Relaxed structures: WZrS3Se

Hydrostatic pressure was applied to WZrS3Se. The atoms and the lattice relaxed at each pressure.

WZrS3Se (P3m1), at 2 GPa, relaxed in rev-vdW-DF2 (VASP):
{"group": "P3m1", "cell": {"a": 3.44, "c": 11.636}, "sites": [["S", "1a", 0, 0, 0.9879], ["S", "1b", "1/3", "2/3", 0.2561], ["S", "1c", "2/3", "1/3", 0.7564], ["Se", "1a", 0, 0, 0.4928], ["W", "1b", "1/3", "2/3", 0.6347], ["Zr", "1c", "2/3", "1/3", 0.122]]}

WZrS3Se (P3m1), at 4 GPa, relaxed in rev-vdW-DF2 (VASP):
{"group": "P3m1", "cell": {"a": 3.412, "c": 11.444}, "sites": [["S", "1a", 0, 0, 0.985], ["S", "1b", "1/3", "2/3", 0.2589], ["S", "1c", "2/3", "1/3", 0.7594], ["Se", "1a", 0, 0, 0.49], ["W", "1b", "1/3", "2/3", 0.6348], ["Zr", "1c", "2/3", "1/3", 0.1219]]}

WZrS3Se (P3m1), at 6 GPa, relaxed in rev-vdW-DF2 (VASP):
{"group": "P3m1", "cell": {"a": 3.386, "c": 11.306}, "sites": [["S", "1a", 0, 0, 0.9826], ["S", "1b", "1/3", "2/3", 0.261], ["S", "1c", "2/3", "1/3", 0.7618], ["Se", "1a", 0, 0, 0.4879], ["W", "1b", "1/3", "2/3", 0.6349], ["Zr", "1c", "2/3", "1/3", 0.1219]]}
